Relaxed structures: CdPbSe2

Hydrostatic pressure was applied to CdPbSe2. The atoms and the lattice relaxed at each pressure.

CdPbSe2 (P4mm), unstable to distortion according to a learned potential, relaxed in rev-vdW-DF2 (VASP):
{"group": "P4mm", "cell": {"a": 5.297, "c": 3.932}, "sites": [["Cd", "1b", 0.5, 0.5, 0.7998], ["Pb", "1a", 0, 0, 0.3319], ["Se", "2c", 0, 0.5, 0.9342]]}

CdPbSe2 (P4mm), at 1 GPa, relaxed in r2SCAN+rVV10 (our DFT code):
{"group": "P4mm", "cell": {"a": 5.236, "c": 3.897}, "sites": [["Cd", "1b", 0.5, 0.5, 0.797], ["Pb", "1a", 0, 0, 0.3293], ["Se", "2c", 0, 0.5, 0.9369]]}

CdPbSe2 (P4mm), at 1 GPa, relaxed in rVV10 (our DFT code):
{"group": "P4mm", "cell": {"a": 5.33, "c": 3.936}, "sites": [["Cd", "1b", 0.5, 0.5, 0.7947], ["Pb", "1a", 0, 0, 0.3378], ["Se", "2c", 0, 0.5, 0.9338]]}

CdPbSe2 (P4mm), at 1 GPa, relaxed in rev-vdW-DF2 (VASP):
{"group": "P4mm", "cell": {"a": 5.256, "c": 3.848}, "sites": [["Cd", "1b", 0.5, 0.5, 0.7765], ["Pb", "1a", 0, 0, 0.35], ["Se", "2c", 0, 0.5, 0.9367]]}

CdPbSe2 (P4mm), at 2 GPa, relaxed in r2SCAN+rVV10 (our DFT code):
{"group": "P4mm", "cell": {"a": 5.205, "c": 3.831}, "sites": [["Cd", "1b", 0.5, 0.5, 0.7815], ["Pb", "1a", 0, 0, 0.342], ["Se", "2c", 0, 0.5, 0.9383]]}

CdPbSe2 (P4mm), at 2 GPa, relaxed in rev-vdW-DF2 (VASP):
{"group": "P4mm", "cell": {"a": 5.207, "c": 3.781}, "sites": [["Cd", "1b", 0.5, 0.5, 0.7473], ["Pb", "1a", 0, 0, 0.3687], ["Se", "2c", 0, 0.5, 0.942]]}

CdPbSe2 (P4mm), at 4 GPa, relaxed in r2SCAN+rVV10 (our DFT code):
{"group": "P4mm", "cell": {"a": 5.136, "c": 3.73}, "sites": [["Cd", "1b", 0.5, 0.5, 0.7439], ["Pb", "1a", 0, 0, 0.3663], ["Se", "2c", 0, 0.5, 0.9449]]}

CdPbSe2 (P4mm), at 4 GPa, relaxed in rVV10 (our DFT code):
{"group": "P4mm", "cell": {"a": 5.222, "c": 3.767}, "sites": [["Cd", "1b", 0.5, 0.5, 0.7376], ["Pb", "1a", 0, 0, 0.3749], ["Se", "2c", 0, 0.5, 0.9438]]}

CdPbSe2 (P4mm), at 4 GPa, relaxed in rev-vdW-DF2 (VASP):
{"group": "P4mm", "cell": {"a": 5.144, "c": 3.683}, "sites": [["Cd", "1b", 0.5, 0.5, 0.7114], ["Pb", "1a", 0, 0, 0.3918], ["Se", "2c", 0, 0.5, 0.9484]]}
